Orthorhombic HfTaW2C4 from first principles

This crystal was derived from HfTaNb2C4 (Cmmm; itself made from TaC by substitution) by replacing Nb by W.

r2SCAN: meta-GGA DFT (our DFT code), gave the structure
HSE06: hybrid DFT (our DFT code), relaxed for itself
PBEsol: plane-wave DFT (our DFT code), relaxed for itself
SevenNet-l3i5: machine-learned potential, relaxed for itself

Computing times, on virtual CPUs of a shared AMD EPYC server
Method | k-points | One run
r2SCAN (our DFT code) | 8×8×13 | 84 s on 1 CPU
r2SCAN (VASP) | 8×8×13 | not given
PBEsol (our DFT code) | 8×8×13 | 36 s on 1 CPU
r2SCAN+SOC (our DFT code) | 8×8×13 | 2 min on 2 CPUs
MS0 (VASP) | 8×8×13 | not given
HSE06 (our DFT code) | 7×7×11 | 73 s on 6 CPUs
SevenNet-l3i5 | n/a | under 1 s on 1 CPU
One run is the wall time to compute the 8-atom cell from scratch, at fixed geometry with those k-points, plus any analysis of its bands, orbitals and charges, which differs between methods.

A machine-learned potential finds that this structure, once disturbed, distorts and gains at least 11 meV per atom. The formation energy's elemental references include diamond-cubic C. HSE06 tends to make a metal's bands too wide and its moments too large, so a GGA is often nearer to measurement. The density of states is a broadened average over interpolated bands, and can be 20% or more from the value at the Fermi level itself.

The crystal is orthorhombic (Cmmm). Its primitive cell in fractional coordinates:
a, b, c = 5.441, 5.441, 3.144 Å; α, β, γ = 90°, 90°, 109.19°
C 0.7529 0.2471 0
C 0.7555 0.7555 0.5
C 0.2445 0.2445 0.5
C 0.2471 0.7529 0
W 0 0.5 0.5
W 0.5 0 0.5
Hf 0.5 0.5 0
Ta 0 0 0

Property | Method and value
Formation energy (eV/atom) | r2SCAN gives −0.371, HSE06 gives −0.316, PBEsol gives −0.353, SevenNet-l3i5 gives −0.312
Volume per atom (Å³) | r2SCAN gives 10.99, HSE06 gives 10.87, PBEsol gives 10.81, SevenNet-l3i5 gives 11.22
Bulk modulus (GPa) | PBEsol gives 341, SevenNet-l3i5 gives 308
Density of states at E_F (states/eV per atom) | r2SCAN gives 0.34, HSE06 gives 0.28, PBEsol gives 0.35
Shear modulus (GPa) | PBEsol gives 215, SevenNet-l3i5 gives 97
Debye temperature from elasticity (K) | PBEsol gives 568, SevenNet-l3i5 gives 388

It has no band gap in r2SCAN. It has none in HSE06 either. MS0 in the program VASP disagrees on the formation energy, giving −0.144 eV/atom.

At 0 K, PBEsol finds it unstable, with imaginary vibration at the zone centre (down to 56i cm⁻¹).